ScAgAlSn (Pmmm)

This crystal was modelled from ScAgGaSn (Pmmm) by replacing Ga by Al.

r2SCAN: meta-GGA DFT (our DFT code), gave the structure
HSE06: hybrid DFT (our DFT code), relaxed for itself

Computing times, on virtual CPUs of a shared AMD EPYC server
Method | k-points | One run
r2SCAN (our DFT code) | 9×9×9 | 42 s on 1 CPU
LAK (VASP) | 9×9×9 | not given
HSE06 (our DFT code) | 7×7×7 | 51 s on 2 CPUs
One run is the wall time to compute the 4-atom cell from scratch, at fixed geometry with those k-points, plus any analysis of its bands, orbitals and charges, which differs between methods.

The plasma energy is the unscreened one, from the bands' slopes on the Fermi surface, which was sampled on a fine grid of its own, and not on the k-mesh. It is not the plasmon's energy, which is shifted by transitions between bands. Among metals that have been measured, Drude fits to optical data mostly come within 10% of such values for simple and noble metals. They are up to about 40% lower for transition metals and their compounds, and lower still for strongly correlated ones. The mean over directions is a root mean square. The resistivity is only the part that phonons cause in a perfect, ordered crystal, by the Boltzmann equation with harmonic phonons and no thermal expansion. In tests, half of 74 compounds measured 1.1 to 2 times r2SCAN's value, or 1.2 to 2.1 times PBEsol's, in part from their defects. A quarter measured more, carbides often several times as much, and a few about a third less than was computed. The mean over directions is the inverse of the mean conductivity, and is near a polycrystal's value. HSE06 tends to make a metal's bands too wide and its moments too large, so a GGA is often nearer to measurement.

The crystal is orthorhombic (Pmmm). Its primitive cell in extended XYZ format, in Å:
4
Lattice="4.2001 0 0 0 4.2068 0 0 0 4.3929" pbc="T T T"
Sc 0 0 0
Al 2.1 0 2.196
Ag 0 2.103 2.196
Sn 2.1 2.103 0

Method | Formation energy (eV/atom) | Volume per atom (Å³) | Resistivity from phonons at 300 K (mean over directions), in μΩ cm | Drude plasma energy (mean over directions), in eV
r2SCAN | −0.366 | 19.40 | 11.3 | 5.43
HSE06 | −0.382 | 19.54 | n/a | n/a

It has no band gap in r2SCAN. It has none in HSE06 either. VdW-DF2 in the program VASP disagrees on the volume per atom, giving 21.48 Å³. LAK in the program VASP disagrees on the formation energy, giving −0.229 eV/atom.

At 0 K, r2SCAN finds no imaginary vibration in a supercell of 108 atoms.